Crystal record: HfPb2Si3N8 (Pm)

This crystal was modelled from Ge3Si3N8 (P3; itself made from Si3N4 by substitution) by replacing Ge by Pb, then replacing 33.3% of the Pb by Hf in an ordered pattern.

PBE: plane-wave DFT (VASP), gave the structure
r2SCANh: hybrid DFT (VASP), at the PBE geometry
SevenNet-l3i5: machine-learned potential, relaxed for itself

Computing times, on virtual CPUs of a shared server
Method | k-points | One run
PBE (VASP) | 4×4×9 | 3.9 min on 2 CPUs
r2SCAN (VASP) | 4×4×9 | 9.1 min on 4 CPUs
r2SCANh (VASP) | 2×2×5 | 8.5 min on 8 CPUs
SevenNet-l3i5 | n/a | 1 s on 1 CPU
One run is the wall time to compute the 14-atom cell from scratch, at fixed geometry with those k-points, plus any analysis of its bands, orbitals and charges, which differs between methods.

A machine-learned potential finds that this structure, once disturbed, distorts and gains at least 44 meV per atom. Spin-orbit coupling is left out of the properties listed below, though the crystal holds Pb.

data_HfPb2Si3N8
_symmetry_space_group_name_H-M 'Pm'
_symmetry_Int_Tables_number 6
_cell_length_a 8.088
_cell_length_b 3.197
_cell_length_c 8.493
_cell_angle_alpha 90
_cell_angle_beta 118.1
_cell_angle_gamma 90
loop_
_atom_site_label
_atom_site_fract_x
_atom_site_fract_y
_atom_site_fract_z
N1 0.3591 0.5 0.328
N2 0.979 0 0.2865
N3 0.666 0.5 0.0499
N4 0.7707 0 0.7161
N5 0.9604 0.5 0.585
N6 0.2654 0 0.0315
N7 0.6561 0 0.3264
N8 0.339 0.5 0.6661
Si1 0.737 0 0.1682
Si2 0.8359 0 0.5485
Si3 0.4145 0 0.2612
Hf1 0.1413 0.5 0.4014
Pb1 0.6347 0.5 0.7722
Pb2 0.241 0.5 0.8591

At 0 K, SevenNet-l3i5 finds it unstable, with imaginary vibration at the zone centre (down to 142i cm⁻¹).

Band gap (eV): PBE gives 0.45, r2SCANh gives 1.39
Formation energy (eV/atom): PBE gives −0.274, SevenNet-l3i5 gives −0.316
Volume per atom (Å³): PBE gives 13.84, SevenNet-l3i5 gives 13.88
Harmonic-mean electron mass (m_e): PBE gives 0.370

In PBE the gap is nearly direct; the valence edge is mainly N p.